Computed properties of ZnV2O6 (Amm2)

The starting structure is a calculated one from the Alexandria database (agm002175354).

How was it computed?
VASP relaxed the cell in HSE06, with PBE PAW potentials (O, V_sv, Zn), a 520 eV cutoff, Gaussian smearing of 0.02 eV, 25% exact exchange screened at 0.2 1/Å, and energies, forces and stresses corrected to twice the k-points along each axis by r2SCAN's change. That geometry also served for PBEsol+SOC (VASP). A copy was also relaxed with r2SCAN (VASP).

Computing times, on virtual CPUs of a shared Intel Xeon server
Method | k-points | One run
HSE06 (VASP) | 3×3×3 | not given
r2SCAN (VASP) | 5×5×5 | not given
PBEsol+SOC (VASP) | 5×5×5 | not given
rSCAN (Quantum ESPRESSO) | 5×5×5 | 7.5 min on 6 CPUs
OFR2 (VASP) | 5×5×5 | not given
B3PW91 (VASP) | 3×3×3 | not given
One run is the wall time to compute the 9-atom cell from scratch, at fixed geometry with those k-points, plus any analysis of its bands, orbitals and charges, which differs between methods. Semilocal runs correct the energies, forces and stresses of HSE06 (VASP) for a coarse k-mesh, and a single run's time leaves them out.

The HSE06 k-mesh is coarse, which can put its gap about 0.05 eV off.

What does the calculation predict?
Method | Band gap (eV) | Formation energy (eV/atom) | Volume per atom (Å³) | Harmonic-mean electron mass (m_e)
HSE06 | 3.37 | −2.192 | 15.04 | n/a
r2SCAN | 1.93 | −2.278 | 14.91 | 1.764
PBEsol+SOC | 1.55 | n/a | n/a | n/a

In HSE06 the gap is nearly direct; the conduction edge is mainly V d.

What has been measured?
A sample of this composition has been made, with a cell that fits C2/m (Díaz-Anichtchenko et al., 2020).

What is known of its stability?
At 0 K, PBEsol in the program VASP finds almost no stiffness against one strain.

Where are the atoms?
The crystal is orthorhombic (Amm2). Its primitive cell in fractional coordinates:
a, b, c = 5.144, 5.557, 5.557 Å; α, β, γ = 58.43°, 90°, 90°
O 0 0.7994 0.7994
O 0.5 0.3481 0.3481
O 0.7578 0.7879 0.3469
O 0.2422 0.3469 0.7879
O 0.2422 0.7879 0.3469
O 0.7578 0.3469 0.7879
V 0 0.6315 0.6315
V 0.5 0.5093 0.5093
Zn 0 0.0011 0.0011

V has 5 O at 1.56 to 1.87 Å; Zn has 5 O at 1.96 to 2.06 Å.